Crystal record: La2Hf2O7 (Cmc21)

This crystal was built from La2Ti2O7 (Cmc21) by replacing Ti by Hf.

VASP relaxed the cell in PBEsol, with PBE PAW potentials (O, La, Hf_pv), a 520 eV cutoff, Gaussian smearing of 0.02 eV. That geometry also served for r2SCAN (Quantum ESPRESSO). A copy was also relaxed with the machine-learned potential SevenNet-l3i5.

Computing times, on virtual CPUs of a shared server
Method | k-points | One run
PBEsol (VASP) | 5×4×5 | not given
r2SCAN (Quantum ESPRESSO) | 5×4×5 | 20 min on 16 CPUs
SevenNet-l3i5 | n/a | 2.2 s on 1 CPU
One run is the wall time to compute the 22-atom cell from scratch, at fixed geometry with those k-points, plus any analysis of its bands, orbitals and charges, which differs between methods.

A machine-learned potential finds that this structure, once disturbed, distorts and gains at least 22 meV per atom.

data_La2Hf2O7
_symmetry_space_group_name_H-M 'Cmc21'
_symmetry_Int_Tables_number 36
_cell_length_a 4.046
_cell_length_b 27.201
_cell_length_c 5.705
_cell_angle_alpha 90
_cell_angle_beta 90
_cell_angle_gamma 90
loop_
_atom_site_label
_atom_site_fract_x
_atom_site_fract_y
_atom_site_fract_z
O1 0 0.2152 0.0396
O2 0 0.1097 0.986
O3 0 0.6489 0.2814
O4 0 0.458 0.2819
O5 0 0.0137 0.0839
O6 0 0.0894 0.4518
O7 0 0.2101 0.5311
Hf1 0 0.1579 0.2714
Hf2 0 0.0535 0.7576
La1 0 0.2843 0.2854
La2 0 0.5573 0.2254

Band gap (eV): PBEsol gives 3.97, r2SCAN gives 4.42
Formation energy (eV/atom): PBEsol gives −3.638, SevenNet-l3i5 gives −3.538
Volume per atom (Å³): PBEsol gives 14.27, SevenNet-l3i5 gives 14.81
Bulk modulus (GPa): SevenNet-l3i5 gives 113

In PBEsol the gap is nearly direct; the valence edge is mainly O p; the conduction edge is mainly Hf d and La f.

A sample of this composition has been made, with a cell that fits Fd-3m (Anand et al., 2015).

At 0 K, SevenNet-l3i5 finds it unstable, with imaginary vibration in a supercell of 44 atoms (down to 97i cm⁻¹).